Crystal record: CrRuPt2Cd2 (R3m)

CrRuPt2Cd2 was built from CrFePt2Cd2 (R3m; itself made from MnPtSn by substitution) by replacing Fe by Ru.

We optimised the atoms and lattice with plane-wave PBE, keeping the symmetry. We then ran r2SCAN on the result. For comparison we relaxed it with the machine-learned potential PET-OMat-S.

Computing times, on virtual CPUs of a shared Intel Xeon (Granite Rapids) server
Method | k-points | One run
PBE | 9×9×9 | 97 s on 6 CPUs
r2SCAN | 9×9×9 | 2.6 min on 4 CPUs
PET-OMat-S | n/a | under 1 s on 1 CPU
One run is the wall time to compute the 6-atom cell from scratch, at fixed geometry with those k-points, plus any analysis of its bands, orbitals and charges, which differs between methods.

The density of states is a broadened average over interpolated bands, and can be 20% or more from the value at the Fermi level itself. The orbitals' densities at the program's own Fermi level add up to more than the PBE density of states. Two such values in three are over 10% too low, and some by half. Bulk CrRuPt2Cd2 was computed with parallel spins. At its relaxed geometry under PBE, the lower of two antiparallel starts ends about 30 meV per magnetic atom higher, and no other order was tried.

The crystal is trigonal, R3m (No. 160, hexagonal axes), with a = 4.354 Å, c = 21.858 Å. Its sites are Cr 3a (0, 0, 0.9951); Ru 3a (0, 0, 0.5012); Cd 3a (0, 0, 0.7508), 3a (0, 0, 0.2526); Pt 3a (0, 0, 0.3778), 3a (0, 0, 0.8725).

Formation energy (eV/atom): PET-OMat-S gives 0.349
Spin moment per atom (μB): r2SCAN gives 1.00
Volume per atom (Å³): PET-OMat-S gives 19.68
Bulk modulus (GPa): PET-OMat-S gives 50
Density of states at E_F (states/eV per atom): r2SCAN gives 0.74

At 0 K, PET-OMat-S finds no imaginary vibration in a supercell of 24 atoms. In PBE it is unstable against its elements.